Relaxed structures: Y3Ru2In

In Y3Ru2In, one In atom in 4 was replaced by Zn or Pb. All runs used one cell of 24 atoms, in which the atoms and the lattice relaxed.

Y3Ru2In (P4/mmm), relaxed in r2SCAN+SOC:
{"group": "P4/mmm", "cell": {"a": 3.463, "c": 10.979}, "sites": [["In", "1d", 0.5, 0.5, 0.5], ["Ru", "2h", 0.5, 0.5, 0.1572], ["Y", "1a", 0, 0, 0], ["Y", "2g", 0, 0, 0.3005]]}

Y3Ru2In (P4/mmm), relaxed in HSE06:
{"group": "P4/mmm", "cell": {"a": 3.454, "c": 10.974}, "sites": [["In", "1d", 0.5, 0.5, 0.5], ["Ru", "2h", 0.5, 0.5, 0.1567], ["Y", "1a", 0, 0, 0], ["Y", "2g", 0, 0, 0.2995]]}

Zn substituting for In in Y3Ru2In (P4/mmm), 1 in 4, relaxed in r2SCAN:
{"group": "I4/mmm", "cell": {"a": 6.924, "c": 21.664}, "sites": [["In", "2a", 0, 0, 0], ["In", "4c", 0, 0.5, 0], ["Ru", "4e", 0, 0, 0.1691], ["Ru", "4e", 0, 0, 0.3288], ["Ru", "8g", 0, 0.5, 0.1704], ["Y", "8f", 0.25, 0.25, 0.25], ["Y", "16m", 0.2469, 0.2469, 0.4025], ["Zn", "2b", 0, 0, 0.5]]}

Zn substituting for In in Y3Ru2In (P4/mmm), 1 in 4, relaxed in PBEsol:
{"group": "I4/mmm", "cell": {"a": 6.839, "c": 21.481}, "sites": [["In", "2a", 0, 0, 0], ["In", "4c", 0, 0.5, 0], ["Ru", "4e", 0, 0, 0.169], ["Ru", "4e", 0, 0, 0.3286], ["Ru", "8g", 0, 0.5, 0.1704], ["Y", "8f", 0.25, 0.25, 0.25], ["Y", "16m", 0.247, 0.247, 0.4025], ["Zn", "2b", 0, 0, 0.5]]}

Zn substituting for In in Y3Ru2In (P4/mmm), 1 in 4, relaxed in r2SCAN+SOC:
{"group": "I4/mmm", "cell": {"a": 6.925, "c": 21.654}, "sites": [["In", "2a", 0, 0, 0], ["In", "4c", 0, 0.5, 0], ["Ru", "4e", 0, 0, 0.169], ["Ru", "4e", 0, 0, 0.3288], ["Ru", "8g", 0, 0.5, 0.1704], ["Y", "8f", 0.25, 0.25, 0.25], ["Y", "16m", 0.2469, 0.2469, 0.4026], ["Zn", "2b", 0, 0, 0.5]]}

Zn substituting for In in Y3Ru2In (P4/mmm), 1 in 4, relaxed in HSE06:
{"group": "I4/mmm", "cell": {"a": 6.905, "c": 21.694}, "sites": [["In", "2a", 0, 0, 0], ["In", "4c", 0, 0.5, 0], ["Ru", "4e", 0, 0, 0.1697], ["Ru", "4e", 0, 0, 0.3285], ["Ru", "8g", 0, 0.5, 0.1708], ["Y", "8f", 0.25, 0.25, 0.25], ["Y", "16m", 0.2471, 0.2471, 0.4018], ["Zn", "2b", 0, 0, 0.5]]}

Pb substituting for In in Y3Ru2In (P4/mmm), 1 in 4, relaxed in r2SCAN:
{"group": "I4/mmm", "cell": {"a": 6.922, "c": 22.131}, "sites": [["In", "2a", 0, 0, 0], ["In", "4c", 0, 0.5, 0], ["Pb", "2b", 0, 0, 0.5], ["Ru", "4e", 0, 0, 0.172], ["Ru", "4e", 0, 0, 0.3276], ["Ru", "8g", 0, 0.5, 0.1718], ["Y", "8f", 0.25, 0.25, 0.25], ["Y", "16m", 0.249, 0.249, 0.1012]]}

Pb substituting for In in Y3Ru2In (P4/mmm), 1 in 4, relaxed in PBEsol:
{"group": "I4/mmm", "cell": {"a": 6.831, "c": 21.997}, "sites": [["In", "2a", 0, 0, 0], ["In", "4c", 0, 0.5, 0], ["Pb", "2b", 0, 0, 0.5], ["Ru", "4e", 0, 0, 0.1724], ["Ru", "4e", 0, 0, 0.3273], ["Ru", "8g", 0, 0.5, 0.1721], ["Y", "8f", 0.25, 0.25, 0.25], ["Y", "16m", 0.2491, 0.2491, 0.1013]]}

Pb substituting for In in Y3Ru2In (P4/mmm), 1 in 4, relaxed in r2SCAN+SOC:
{"group": "I4/mmm", "cell": {"a": 6.926, "c": 22.084}, "sites": [["In", "2a", 0, 0, 0], ["In", "4c", 0, 0.5, 0], ["Pb", "2b", 0, 0, 0.5], ["Ru", "4e", 0, 0, 0.1718], ["Ru", "4e", 0, 0, 0.3276], ["Ru", "8g", 0, 0.5, 0.1716], ["Y", "8f", 0.25, 0.25, 0.25], ["Y", "16m", 0.2492, 0.2492, 0.1009]]}

Pb substituting for In in Y3Ru2In (P4/mmm), 1 in 4, relaxed in HSE06:
{"group": "I4/mmm", "cell": {"a": 6.912, "c": 22.049}, "sites": [["In", "2a", 0, 0, 0], ["In", "4c", 0, 0.5, 0], ["Pb", "2b", 0, 0, 0.5], ["Ru", "4e", 0, 0, 0.172], ["Ru", "4e", 0, 0, 0.3277], ["Ru", "8g", 0, 0.5, 0.1718], ["Y", "8f", 0.25, 0.25, 0.25], ["Y", "16m", 0.2489, 0.2489, 0.1014]]}
